Relaxed structures: MgZn2O3

In MgZn2O3 at 16 GPa, every Zn atom was replaced by Co, Cu or Cd. Each began in the structure of MgZn2O3, and the atoms and the lattice relaxed at 16 GPa within its symmetry.

MgZn2O3 (P3m1), at 16 GPa, relaxed in PBE (SIESTA):
{"group": "P3m1", "cell": {"a": 3.174, "c": 7.71}, "sites": [["Mg", "1a", 0, 0, 0.3366], ["O", "1a", 0, 0, 0.0861], ["O", "1b", "1/3", "2/3", 0.7491], ["O", "1c", "2/3", "1/3", 0.4126], ["Zn", "1b", "1/3", "2/3", 0.001], ["Zn", "1c", "2/3", "1/3", 0.6647]]}

MgCo2O3 (P3m1), at 16 GPa, spin-polarized, relaxed in PBEsol (Quantum ESPRESSO):
{"group": "P3m1", "cell": {"a": 3.12, "c": 7.174}, "sites": [["Co", "1b", "1/3", "2/3", 0.9988], ["Co", "1c", "2/3", "1/3", 0.688], ["Mg", "1a", 0, 0, 0.3427], ["O", "1a", 0, 0, 0.071], ["O", "1b", "1/3", "2/3", 0.734], ["O", "1c", "2/3", "1/3", 0.4156]]}

MgCo2O3 (P3m1), at 16 GPa, spin-polarized, relaxed in PBE (SIESTA):
{"group": "P3m1", "cell": {"a": 3.169, "c": 7.343}, "sites": [["Co", "1b", "1/3", "2/3", 0.0001], ["Co", "1c", "2/3", "1/3", 0.6826], ["Mg", "1a", 0, 0, 0.3413], ["O", "1a", 0, 0, 0.0732], ["O", "1b", "1/3", "2/3", 0.7383], ["O", "1c", "2/3", "1/3", 0.4144]]}

MgCu2O3 (P3m1), at 16 GPa, relaxed in PBEsol (Quantum ESPRESSO):
{"group": "P3m1", "cell": {"a": 3.121, "c": 7.333}, "sites": [["Cu", "1b", "1/3", "2/3", 0.0066], ["Cu", "1c", "2/3", "1/3", 0.6726], ["Mg", "1a", 0, 0, 0.3388], ["O", "1a", 0, 0, 0.0748], ["O", "1b", "1/3", "2/3", 0.7465], ["O", "1c", "2/3", "1/3", 0.4107]]}

MgCu2O3 (P3m1), at 16 GPa, relaxed in PBE (SIESTA):
{"group": "P3m1", "cell": {"a": 3.172, "c": 7.422}, "sites": [["Cu", "1b", "1/3", "2/3", 0.0065], ["Cu", "1c", "2/3", "1/3", 0.673], ["Mg", "1a", 0, 0, 0.3397], ["O", "1a", 0, 0, 0.0752], ["O", "1b", "1/3", "2/3", 0.7456], ["O", "1c", "2/3", "1/3", 0.41]]}

MgCd2O3 (P3m1), at 16 GPa, relaxed in PBEsol (Quantum ESPRESSO):
{"group": "P3m1", "cell": {"a": 3.242, "c": 8.573}, "sites": [["Cd", "1b", "1/3", "2/3", 0.0009], ["Cd", "1c", "2/3", "1/3", 0.6431], ["Mg", "1a", 0, 0, 0.3339], ["O", "1a", 0, 0, 0.1157], ["O", "1b", "1/3", "2/3", 0.7584], ["O", "1c", "2/3", "1/3", 0.398]]}

MgCd2O3 (P3m1), at 16 GPa, relaxed in PBE (SIESTA):
{"group": "P3m1", "cell": {"a": 3.312, "c": 8.605}, "sites": [["Cd", "1b", "1/3", "2/3", 0.0027], ["Cd", "1c", "2/3", "1/3", 0.6458], ["Mg", "1a", 0, 0, 0.334], ["O", "1a", 0, 0, 0.1133], ["O", "1b", "1/3", "2/3", 0.757], ["O", "1c", "2/3", "1/3", 0.3973]]}
